Crystal record: Al5In3P2As2Sb4 (Cm)

This crystal was built from In4PAsSb2 (Pm; itself made from InSb by substitution) by replacing 62.5% of the In by Al in an ordered pattern.

VASP relaxed the cell in PBEsol, with PBE PAW potentials (Al, P, As, In_d, Sb), a 450 eV cutoff, Gaussian smearing of 0.02 eV. That geometry also served for SCAN (VASP). A copy was also relaxed with the machine-learned potential PET-OMat-S+D3(BJ).

Computing times, on virtual CPUs of a shared server
Method | k-points | One run
PBEsol (VASP) | 4×4×4 | 4.5 min on 2 CPUs
SCAN (VASP) | 4×4×4 | 5.9 min on 8 CPUs
PET-OMat-S+D3(BJ) | n/a | under 1 s on 1 CPU
One run is the wall time to compute the 16-atom cell from scratch, at fixed geometry with those k-points, plus any analysis of its bands, orbitals and charges, which differs between methods.

The formation energy's elemental references include orthorhombic P.

The crystal is monoclinic (Cm). Its primitive cell in fractional coordinates:
a, b, c = 8.163, 8.163, 8.459 Å; α, β, γ = 104.82°, 104.89°, 117.95°
P 0.638 0.024 0.1619
P 0.1507 0.5231 0.1738
As 0.7274 0.6003 0.8277
As 0.2375 0.0923 0.8298
In 0.9248 0.423 0.8477
In 0.3253 0.3325 0.1578
In 0.8177 0.8373 0.155
Al 0.4266 0.9242 0.8508
Al 0.4193 0.8906 0.3127
Al 0.922 0.3934 0.3127
Al 0.3532 0.3252 0.6819
Al 0.8567 0.8287 0.6819
Sb 0.2432 0.0933 0.3423
Sb 0.749 0.5991 0.3423
Sb 0.6454 0.9976 0.6609
Sb 0.1632 0.5155 0.6609

Property | PBEsol | PET-OMat-S+D3(BJ) | SCAN
Band gap (eV) | 0.45 | n/a | 0.76
Formation energy (eV/atom) | −0.188 | −0.159 | n/a
Volume per atom (Å³) | 27.00 | 27.00 | n/a
Bulk modulus (GPa) | n/a | 58 | n/a

In PBEsol the gap is direct in this ordered cell; the valence edge is mainly Sb p.

At 0 K, PET-OMat-S+D3(BJ) finds no imaginary vibration at the zone centre. Its PBEsol energy of mixing from In4PAsSb2 and Al4PAsSb2 in the Pm structure is +19 meV/atom.